Relaxed structures: GaAlPSb

In GaAlPSb, every Ga atom was replaced by B or In. Each began in the structure of GaAlPSb, and the atoms and the lattice relaxed within its symmetry.

InAlPSb (P3m1), held on the lattice of GaAlPSb, relaxed in PBEsol (VASP):
{"group": "P3m1", "cell": {"a": 4.089, "c": 6.777}, "sites": [["Al", "1a", 0, 0, 0.0235], ["In", "1b", "1/3", "2/3", 0.4814], ["P", "1a", 0, 0, 0.3637], ["Sb", "1b", "1/3", "2/3", 0.8816]]}
